Relaxed structures: VP2O7

Biaxial strain was applied to VP2O7 in the (001) plane. Positive strain is tensile. Indices refer to the conventional cell of the ordered crystal (P21/c). The atoms and the rest of the lattice relaxed, so that the only stress is the imposed one.

VP2O7 (P21/c), spin-polarized, relaxed in PBEsol:
{"group": "P2_1/c", "cell": {"a": 8.675, "b": 5.133, "c": 13.135, "beta": 116.45}, "sites": [["O", "4e", 0.0291, 0.2463, 0.4459], ["O", "4e", 0.1666, 0.7211, 0.2593], ["O", "4e", 0.2415, 0.0268, 0.1405], ["O", "4e", 0.2626, 0.5407, 0.1181], ["O", "4e", 0.2859, 0.5512, 0.4543], ["O", "4e", 0.2941, 0.0349, 0.4234], ["O", "4e", 0.4863, 0.7373, 0.3776], ["P", "4e", 0.1599, 0.7389, 0.6364], ["P", "4e", 0.3169, 0.7366, 0.8856], ["V", "4e", 0.2721, 0.2479, 0.0346]]}

VP2O7 (P21/c), -0.8% biaxial strain in the (001) plane, spin-polarized, relaxed in PBEsol:
{"group": "P2_1/c", "cell": {"a": 8.604, "b": 5.093, "c": 13.126, "beta": 116.29}, "sites": [["O", "4e", 0.0284, 0.2395, 0.4471], ["O", "4e", 0.1638, 0.7191, 0.2592], ["O", "4e", 0.2393, 0.0319, 0.1424], ["O", "4e", 0.2685, 0.5445, 0.1198], ["O", "4e", 0.2801, 0.5563, 0.4551], ["O", "4e", 0.2956, 0.0399, 0.4225], ["O", "4e", 0.485, 0.7292, 0.3776], ["P", "4e", 0.1603, 0.7389, 0.6372], ["P", "4e", 0.3146, 0.7361, 0.8854], ["V", "4e", 0.2724, 0.2479, 0.0354]]}

VP2O7 (P21/c), -1.6% biaxial strain in the (001) plane, spin-polarized, relaxed in PBEsol:
{"group": "P2_1/c", "cell": {"a": 8.535, "b": 5.051, "c": 13.127, "beta": 116.05}, "sites": [["O", "4e", 0.0277, 0.2307, 0.4475], ["O", "4e", 0.1621, 0.7174, 0.2591], ["O", "4e", 0.2357, 0.0371, 0.143], ["O", "4e", 0.2727, 0.5615, 0.4552], ["O", "4e", 0.2741, 0.5482, 0.1209], ["O", "4e", 0.2984, 0.0449, 0.4216], ["O", "4e", 0.4845, 0.7187, 0.3784], ["P", "4e", 0.1607, 0.7394, 0.6377], ["P", "4e", 0.3128, 0.736, 0.8851], ["V", "4e", 0.2721, 0.2477, 0.0355]]}

VP2O7 (P21/c), -2.4% biaxial strain in the (001) plane, spin-polarized, relaxed in PBEsol:
{"group": "P2_1/c", "cell": {"a": 8.466, "b": 5.01, "c": 13.146, "beta": 115.62}, "sites": [["O", "4e", 0.0279, 0.2182, 0.4455], ["O", "4e", 0.1631, 0.7165, 0.2594], ["O", "4e", 0.2285, 0.0427, 0.1413], ["O", "4e", 0.2646, 0.5667, 0.4542], ["O", "4e", 0.2789, 0.5524, 0.1209], ["O", "4e", 0.3042, 0.0491, 0.4209], ["O", "4e", 0.4858, 0.705, 0.3799], ["P", "4e", 0.1607, 0.7406, 0.638], ["P", "4e", 0.3127, 0.7368, 0.8849], ["V", "4e", 0.2711, 0.2478, 0.0344]]}

VP2O7 (P21/c), -2.4% biaxial strain in the (001) plane, other dimensions held, spin-polarized, relaxed in PBEsol:
{"group": "P2_1/c", "cell": {"a": 8.467, "b": 5.01, "c": 13.073, "beta": 115.9}, "sites": [["O", "4e", 0.0277, 0.2247, 0.4481], ["O", "4e", 0.1589, 0.7153, 0.2595], ["O", "4e", 0.2328, 0.0417, 0.1449], ["O", "4e", 0.268, 0.5673, 0.4567], ["O", "4e", 0.2786, 0.5515, 0.1227], ["O", "4e", 0.3015, 0.0502, 0.4212], ["O", "4e", 0.4831, 0.71, 0.3779], ["P", "4e", 0.1605, 0.7397, 0.6386], ["P", "4e", 0.3114, 0.7355, 0.8853], ["V", "4e", 0.2727, 0.2473, 0.0367]]}
